Relaxed structures: NbWTe4

One point defect at a time was put into NbWTe4: W-on-Nb antisite; Te vacancy (next to 3 W); Nb interstitial. The perfect cell has 24 atoms. Its lattice was held, and the atoms relaxed.

A neutral Te vacancy (next to 3 W) in NbWTe4 (P-6m2), 24-atom cell, relaxed in rev-vdW-DF2 (VASP):
{"group": "P3m1", "cell": {"a": 7.202, "c": 13.889}, "sites": [["Nb", "1a", 0, 0, 0.0007], ["Nb", "3d", 0.5051, 0.0102, 0.0005], ["Te", "1a", 0, 0, 0.3564], ["Te", "1c", "2/3", "1/3", 0.1391], ["Te", "1c", "2/3", "1/3", 0.8616], ["Te", "3d", 0.0003, 0.5001, 0.6271], ["Te", "3d", 0.0091, 0.5046, 0.3764], ["Te", "3d", 0.1671, 0.3342, 0.8671], ["Te", "3d", 0.1673, 0.3345, 0.1328], ["W", "1c", "2/3", "1/3", 0.4998], ["W", "3d", 0.1476, 0.2951, 0.5004]]}

A neutral Nb interstitial in NbWTe4 (P-6m2), 24-atom cell, relaxed in rev-vdW-DF2 (VASP):
{"group": "P3m1", "cell": {"a": 7.202, "c": 13.889}, "sites": [["Nb", "1c", "2/3", "1/3", 0.7455], ["Nb", "1c", "2/3", "1/3", 0.9994], ["Nb", "3d", 0.1715, 0.3431, 0.9992], ["Te", "1a", 0, 0, 0.3574], ["Te", "1a", 0, 0, 0.6247], ["Te", "1b", "1/3", "2/3", 0.1358], ["Te", "1b", "1/3", "2/3", 0.8616], ["Te", "3d", 0.0078, 0.5039, 0.6187], ["Te", "3d", 0.3275, 0.1637, 0.8671], ["Te", "3d", 0.3335, 0.1667, 0.1316], ["Te", "3d", 0.5003, 0.0006, 0.3634], ["W", "1c", "2/3", "1/3", 0.4924], ["W", "3d", 0.1608, 0.3215, 0.4909]]}
